Monoclinic Mg2GeZnO4 from first principles

Mg2GeZnO4 was modelled from Mg3ZnO4 (Cmmm; itself made from MgO by substitution) by replacing 33.3% of the Mg by Ge in an ordered pattern.

Method
We optimised the atoms and lattice with plane-wave PBE in GPAW, keeping the symmetry. We then ran the hybrid HSE06@PBE (GPAW) and revTPSS (VASP) on the result. For comparison we relaxed it with the machine-learned potential MACE-MPA-0.

Computing times, on virtual CPUs of a shared server
Method | k-points | One run
PBE (GPAW) | 7×7×12 | 3.4 min on 8 CPUs
revTPSS (VASP) | 7×7×12 | not given
HSE06@PBE (GPAW) | 4×4×7 | 5.8 min on 8 CPUs
MACE-MPA-0 | n/a | under 1 s on 1 CPU
One run is the wall time to compute the 8-atom cell from scratch, at fixed geometry with those k-points, plus any analysis of its bands, orbitals and charges, which differs between methods.

A machine-learned potential finds that this structure, once disturbed, distorts and gains at least 134 meV per atom. In PBE, the valence edge lies off the points of symmetry and was only roughly located, which at times puts the hole mass 10% or more off.

Structure
The crystal is monoclinic, P2/m (No. 10), with a = 5.408 Å, b = 3.102 Å, c = 5.460 Å, β = 109.5°. Its sites are O 2m (0.233, 0, 0.721), 2n (0.242, 1/2, 0.262); Ge 1e (1/2, 1/2, 0); Mg 1f (0, 1/2, 1/2), 1g (1/2, 0, 1/2); Zn 1a (0, 0, 0). Mg has 6 O at 2.11 to 2.20 Å; Zn has 6 O at 2.22 to 2.28 Å; Ge has 6 O at 2.31 Å.

Properties
Property | Method and value
Band gap (eV) | PBE gives 1.64, HSE06@PBE gives 2.71, revTPSS gives 1.58
Formation energy (eV/atom) | PBE gives −1.750, MACE-MPA-0 gives −1.893
Volume per atom (Å³) | PBE gives 10.79, MACE-MPA-0 gives 10.87
Bulk modulus (GPa) | MACE-MPA-0 gives 131
Harmonic-mean electron mass (m_e) | revTPSS gives 0.579
Harmonic-mean hole mass (m_e) | PBE gives 1.29

In PBE the gap is indirect; the valence edge is mainly O p and Ge s.

Stability
At 0 K, MACE-MPA-0 finds it unstable, with imaginary vibration at the zone centre (down to 96i cm⁻¹).